Trigonal TiAlSi from first principles

This crystal was modelled from TaAlSi (P3212) by replacing Ta by Ti.

The geometry is from r2SCAN (our DFT code, 500 eV cutoff) under symmetry constraints. Single-point runs followed with the hybrid HSE06 (our DFT code). Values from PBEsol (our DFT code) and the machine-learned potential PET-OMat-S follow a separate relaxation.

Computing times, on virtual CPUs of a shared AMD EPYC server
Method | k-points | One run
r2SCAN (our DFT code) | 8×8×5 | 33 s on 1 CPU
PBEsol (our DFT code) | 8×8×5 | 18 s on 1 CPU
rSCAN (VASP) | 8×8×5 | not given
HSE06 (our DFT code) | 8×8×5 | 87 s on 4 CPUs
HISS (our DFT code) | 8×8×5 | 76 s on 4 CPUs
PET-OMat-S | n/a | under 1 s on 1 CPU
PBEsol+DMFT (w2dynamics) | 10×10×6 | not given
One run is the wall time to compute the 9-atom cell from scratch, at fixed geometry with those k-points, plus any analysis of its bands, orbitals and charges, which differs between methods. DMFT's k-points and times are for primitive cells, which can have fewer atoms, and one run covers its bands and all the iterations of its loop.

HSE06 tends to make a metal's bands too wide and its moments too large, so a GGA is often nearer to measurement. The density of states is a broadened average over interpolated bands, and can be 20% or more from the value at the Fermi level itself.

The crystal is trigonal (P3212). Its primitive cell in fractional coordinates:
a, b, c = 4.879, 4.879, 6.647 Å; α, β, γ = 90°, 90°, 120°
Al 0.5079 0.4921 0.6667
Al 0.5079 0.0159 0.3333
Al 0.9841 0.4921 0
Si 0.85 0.15 0.6667
Si 0.85 0.6999 0.3333
Si 0.3001 0.15 0
Ti 0.1686 0.8314 0.6667
Ti 0.1686 0.3372 0.3333
Ti 0.6628 0.8314 0

Property | Method and value
Formation energy (eV/atom) | r2SCAN gives −0.339, PBEsol gives −0.399, PET-OMat-S gives −0.367
Volume per atom (Å³) | r2SCAN gives 15.22, PBEsol gives 15.06, PET-OMat-S gives 15.36
Density of states at E_F (states/eV per atom) | r2SCAN gives 0.69, HSE06 gives 0.47, PBEsol gives 0.78
Highest phonon at Γ (cm⁻¹) | PBEsol gives 384, PET-OMat-S gives 375

It has no band gap in r2SCAN, and the states at the Fermi level are mainly Ti d. It has none in HSE06 or HISS either. Dynamical mean-field theory (PBEsol+DMFT in w2dynamics; U = 3.7 eV and J = 0.57 eV on Ti d) describes the paramagnet at 600 K. Such results depend on U and J. The paramagnet is a Fermi liquid. It has a mass enhancement of 1.2 and no large unscreened d moment.

At 0 K, PBEsol finds it unstable against strain, though N12 in the program VASP finds no imaginary vibration at the zone centre.